Computed properties of TaAgAl2 (I-4m2)

TaAgAl2 was built from NbAgAl2 (I-4m2; itself made from NbAl3 by substitution) by replacing Nb by Ta.

Structure relaxed by PBEsol in a DFT program. Relaxed separately: the machine-learned potential PET-OMat-S.

Computing times, on virtual CPUs of a shared Intel Xeon (Granite Rapids) server
Method | k-points | One run
PBEsol | 10×10×10 | 36 s on 1 CPU
r2SCAN | 10×10×10 | 20 s on 1 CPU
PET-OMat-S | n/a | under 1 s on 1 CPU
One run is the wall time to compute the 4-atom cell from scratch, at fixed geometry with those k-points, plus any analysis of its bands, orbitals and charges, which differs between methods.

The plasma energy is the unscreened one, from the bands' slopes on the Fermi surface, which was sampled on a fine grid of its own, and not on the k-mesh. It is not the plasmon's energy, which is shifted by transitions between bands. Among metals that have been measured, Drude fits to optical data mostly come within 10% of such values for simple and noble metals. They are up to about 40% lower for transition metals and their compounds, and lower still for strongly correlated ones. The mean over directions is a root mean square. Spin-orbit coupling can matter with Ta: in tests on metals with 5d elements, it lowered the plasma energy by 5% typically and 17% at most. The resistivity is only the part that phonons cause in a perfect, ordered crystal, by the Boltzmann equation with harmonic phonons and no thermal expansion. In tests, half of 39 compounds measured 1.2 to 2 times PBEsol's, in part from their defects. A third measured more, carbides often several times as much, and a few somewhat less. Spin-orbit coupling is left out, and can matter with Ta: in tests with Ta, W, Re, Ir and Pt, leaving it out put the resistivity 4 to 36% low. The mean over directions is the inverse of the mean conductivity, and is near a polycrystal's value.

The crystal is tetragonal (I-4m2). Its primitive cell in POSCAR format:
TaAgAl2
1.0
-3.8065 0 0
0 3.8065 0
1.9033 -1.9033 -4.4624
Al Ta Ag
2 1 1
Direct
0.5 0.5 0
0.75 0.25 0.5
0 0 0
0.25 0.75 0.5

At 0 K, PBEsol finds no imaginary vibration in a supercell of 108 atoms.

Formation energy (eV/atom): PBEsol gives −0.024, PET-OMat-S gives −0.013
Volume per atom (Å³): PBEsol gives 16.16, PET-OMat-S gives 16.68
Resistivity from phonons at 300 K (mean over directions), in μΩ cm: PBEsol gives 34.6
Drude plasma energy (mean over directions), in eV: PBEsol gives 4.31

It has no band gap in PBEsol, and the states at the Fermi level are mainly Ta d.